Relaxed structures: ZnO

Biaxial strain was applied to ZnO in the (0001) plane. Positive strain is tensile. The atoms and the rest of the lattice relaxed, so that the only stress is the imposed one.

ZnO (P63mc), -0.8% biaxial strain in the (0001) plane, relaxed in PBE (GPAW):
{"group": "P6_3mc", "cell": {"a": 3.254, "c": 5.334}, "sites": [["O", "2b", "1/3", "2/3", 0.3778], ["Zn", "2b", "1/3", "2/3", 0.0025]]}

ZnO (P63mc), -1.6% biaxial strain in the (0001) plane, relaxed in PBEsol (Quantum ESPRESSO):
{"group": "P6_3mc", "cell": {"a": 3.18, "c": 5.3}, "sites": [["O", "2b", "1/3", "2/3", 0.3754], ["Zn", "2b", "1/3", "2/3", 0.0049]]}

ZnO (P63mc), -1.6% biaxial strain in the (0001) plane, relaxed in PBE (GPAW):
{"group": "P6_3mc", "cell": {"a": 3.228, "c": 5.372}, "sites": [["O", "2b", "1/3", "2/3", 0.3759], ["Zn", "2b", "1/3", "2/3", 0.0044]]}

ZnO (P63mc), -2.4% biaxial strain in the (0001) plane, relaxed in PBEsol (Quantum ESPRESSO):
{"group": "P6_3mc", "cell": {"a": 3.154, "c": 5.34}, "sites": [["O", "2b", "1/3", "2/3", 0.3734], ["Zn", "2b", "1/3", "2/3", 0.007]]}

ZnO (P63mc), -2.4% biaxial strain in the (0001) plane, relaxed in PBE (GPAW):
{"group": "P6_3mc", "cell": {"a": 3.202, "c": 5.411}, "sites": [["O", "2b", "1/3", "2/3", 0.374], ["Zn", "2b", "1/3", "2/3", 0.0063]]}

ZnO (P63mc), -2.4% biaxial strain in the (0001) plane, relaxed in r2SCAN+rVV10 (VASP):
{"group": "P6_3mc", "cell": {"a": 3.152, "c": 5.339}, "sites": [["O", "2b", "1/3", "2/3", 0.3733], ["Zn", "2b", "1/3", "2/3", 0.007]]}

ZnO (P63mc), -2.4% biaxial strain in the (0001) plane, other dimensions held, relaxed in PBEsol (Quantum ESPRESSO):
{"group": "P6_3mc", "cell": {"a": 3.154, "c": 5.216}, "sites": [["O", "2b", "1/3", "2/3", 0.3762], ["Zn", "2b", "1/3", "2/3", 0.0041]]}

ZnO (P63mc), -2.4% biaxial strain in the (0001) plane, other dimensions held, relaxed in PBE (GPAW):
{"group": "P6_3mc", "cell": {"a": 3.202, "c": 5.294}, "sites": [["O", "2b", "1/3", "2/3", 0.3764], ["Zn", "2b", "1/3", "2/3", 0.0039]]}
